Orthorhombic Mg7S6Se from first principles

This crystal was derived from Zn7S6Se (Imm2; itself made from ZnS by substitution) by replacing Zn by Mg.

How was it computed?
The geometry is from r2SCAN (VASP, 450 eV cutoff) under symmetry constraints. Single-point runs followed with the hybrid HSE06 (VASP). Values from PBEsol (VASP) follow a separate relaxation.

Computing times, on virtual CPUs of a shared Intel Xeon server
Method | k-points | One run
r2SCAN (VASP) | 7×7×7 | 5 min on 6 CPUs
PBEsol (VASP) | 7×7×7 | 6.5 min on 1 CPU
LAK (VASP) | 7×7×7 | 32 min on 2 CPUs
HSE06 (VASP) | 4×4×4 | 7.1 min on 16 CPUs
One run is the wall time to compute the 14-atom cell from scratch, at fixed geometry with those k-points, plus any analysis of its bands, orbitals and charges, which differs between methods.

The formation energy's elemental references include the S8 molecule.

Where are the atoms?
The crystal is orthorhombic (Imm2). Its primitive cell in POSCAR format:
Mg7S6Se
1.0
0 -4.0259 0
0 0 5.6863
-14.1022 2.0129 2.8431
S Mg Se
6 7 1
Direct
0.8552 0.8947 0.7104
0.4264 0.3229 0.8528
0.5736 0.1757 0.1472
0.1448 0.6051 0.2896
0.7144 0.0364 0.4289
0.2856 0.4653 0.5711
0.3562 0.6471 0.7123
0.9251 0.0786 0.8502
0.5 0.4787 0
0.0749 0.9288 0.1498
0.6438 0.3594 0.2877
0.2151 0.7881 0.4302
0.7849 0.2183 0.5698
0 0.7508 0

What does the calculation predict?
Property | r2SCAN | HSE06 | PBEsol
Band gap (eV) | 3.62 | 3.99 | 2.81
Formation energy (eV/atom) | −1.625 | n/a | −1.382
Volume per atom (Å³) | 23.06 | n/a | 23.01
Harmonic-mean electron mass (m_e) | 0.269 | n/a | 0.241

In r2SCAN the gap is direct; the valence edge is mainly Se p; the conduction edge is mainly S s and Mg s.

What is known of its stability?
At 0 K, the machine-learned potential PET-OMat-S finds no imaginary vibration in a supercell of 56 atoms.